Relaxed structures: ZrSe2

In ZrSe2, a fraction x of the Zr atoms was replaced by Ti. Every composition used one cell of 12 atoms with 4 of these sites, and the atoms and the lattice relaxed.

ZrSe2 (P21/m), relaxed in PBEsol:
{"group": "P2_1/m", "cell": {"a": 5.34, "b": 3.879, "c": 6.856, "beta": 108.09}, "sites": [["Se", "2e", 0.2809, 0.25, 0.063], ["Se", "2e", 0.2815, 0.25, 0.5724], ["Zr", "2e", 0.1344, 0.75, 0.2728]]}

ZrSe2 (P21/m), relaxed in HISS:
{"group": "P2_1/m", "cell": {"a": 5.355, "b": 3.97, "c": 6.914, "beta": 108.26}, "sites": [["Se", "2e", 0.2725, 0.25, 0.0652], ["Se", "2e", 0.2766, 0.25, 0.5682], ["Zr", "2e", 0.1383, 0.75, 0.2735]]}

Zr3TiSe8 (Cm), relaxed in r2SCAN:
{"group": "Cm", "cell": {"a": 10.865, "b": 7.816, "c": 7.338, "beta": 117.28}, "sites": [["Se", "2a", 0.0145, 0.5, 0.0556], ["Se", "2a", 0.0239, 0, 0.0634], ["Se", "2a", 0.2732, 0, 0.5734], ["Se", "2a", 0.2786, 0.5, 0.5683], ["Se", "4b", 0.2235, 0.2663, 0.9301], ["Se", "4b", 0.4816, 0.2351, 0.4359], ["Ti", "2a", 0.0481, 0.5, 0.735], ["Zr", "2a", 0.0574, 0, 0.722], ["Zr", "4b", 0.1971, 0.2521, 0.2752]]}

Zr3TiSe8 (Cm), relaxed in HSE06:
{"group": "Cm", "cell": {"a": 10.766, "b": 7.796, "c": 7.286, "beta": 116.89}, "sites": [["Se", "2a", 0.0139, 0.5, 0.0543], ["Se", "2a", 0.0231, 0, 0.0641], ["Se", "2a", 0.2734, 0, 0.5734], ["Se", "2a", 0.2774, 0.5, 0.5692], ["Se", "4b", 0.224, 0.2665, 0.9299], ["Se", "4b", 0.4823, 0.2351, 0.4361], ["Ti", "2a", 0.0496, 0.5, 0.7342], ["Zr", "2a", 0.058, 0, 0.7226], ["Zr", "4b", 0.196, 0.2522, 0.2752]]}

ZrTiSe4 (P-1), relaxed in PBEsol:
{"group": "P-1", "cell": {"a": 6.464, "b": 6.469, "c": 7.143, "alpha": 68.71, "beta": 69.03, "gamma": 71.67}, "sites": [["Se", "2i", 0.0114, 0.7853, 0.4277], ["Se", "2i", 0.2418, 0.468, 0.0695], ["Se", "2i", 0.2789, 0.0027, 0.9446], ["Se", "2i", 0.4711, 0.7418, 0.5698], ["Ti", "2i", 0.3049, 0.0521, 0.2719], ["Zr", "2i", 0.1952, 0.4418, 0.725]]}

ZrTiSe4 (P-1), relaxed in r2SCAN:
{"group": "P-1", "cell": {"a": 6.776, "b": 6.802, "c": 7.387, "alpha": 65.56, "beta": 65.81, "gamma": 68.32}, "sites": [["Se", "2i", 0.046, 0.2632, 0.933], ["Se", "2i", 0.2414, 0.9518, 0.558], ["Se", "2i", 0.2859, 0.5047, 0.4335], ["Se", "2i", 0.4962, 0.2099, 0.0642], ["Ti", "2i", 0.4619, 0.2103, 0.7356], ["Zr", "2i", 0.0536, 0.2997, 0.2789]]}

ZrTiSe4 (P-1), relaxed in HISS:
{"group": "P-1", "cell": {"a": 6.742, "b": 6.777, "c": 7.345, "alpha": 65.45, "beta": 65.85, "gamma": 68.41}, "sites": [["Se", "2i", 0.0488, 0.263, 0.9334], ["Se", "2i", 0.2427, 0.9487, 0.5569], ["Se", "2i", 0.2859, 0.5029, 0.4347], ["Se", "2i", 0.4979, 0.2072, 0.0645], ["Ti", "2i", 0.4622, 0.211, 0.7357], ["Zr", "2i", 0.0555, 0.3007, 0.28]]}

ZrTiSe4 (P-1), relaxed in HSE06:
{"group": "P-1", "cell": {"a": 6.746, "b": 6.779, "c": 7.356, "alpha": 65.54, "beta": 65.87, "gamma": 68.4}, "sites": [["Se", "2i", 0.0472, 0.263, 0.933], ["Se", "2i", 0.2426, 0.9505, 0.5577], ["Se", "2i", 0.2857, 0.5035, 0.4339], ["Se", "2i", 0.4973, 0.2085, 0.0644], ["Ti", "2i", 0.462, 0.2106, 0.7357], ["Zr", "2i", 0.0543, 0.2998, 0.2795]]}

TiSe2 (P21/m), relaxed in PBEsol:
{"group": "P2_1/m", "cell": {"a": 6.037, "b": 3.535, "c": 6.281, "beta": 105.51}, "sites": [["Se", "2e", 0.254, 0.25, 0.5591], ["Se", "2e", 0.2595, 0.25, 0.0694], ["Ti", "2e", 0.0808, 0.75, 0.2681]]}

TiSe2 (P21/m), relaxed in r2SCAN:
{"group": "P2_1/m", "cell": {"a": 6.311, "b": 3.583, "c": 6.451, "beta": 105.11}, "sites": [["Se", "2e", 0.24, 0.25, 0.553], ["Se", "2e", 0.2433, 0.25, 0.0684], ["Ti", "2e", 0.0771, 0.75, 0.2678]]}

TiSe2 (P21/m), relaxed in HISS:
{"group": "P2_1/m", "cell": {"a": 6.363, "b": 3.557, "c": 6.464, "beta": 104.92}, "sites": [["Se", "2e", 0.2344, 0.25, 0.5497], ["Se", "2e", 0.2365, 0.25, 0.0684], ["Ti", "2e", 0.0765, 0.75, 0.2681]]}

TiSe2 (P21/m), relaxed in HSE06 (doubtful: it relaxed to a cell whose proportions differ from the given one's by over 8%):
{"group": "P2_1/m", "cell": {"a": 6.471, "b": 3.56, "c": 6.643, "beta": 104.33}, "sites": [["Se", "2e", 0.0663, 0.75, 0.2278], ["Se", "2e", 0.452, 0.25, 0.7738], ["Ti", "2e", 0.2673, 0.25, 0.0718]]}
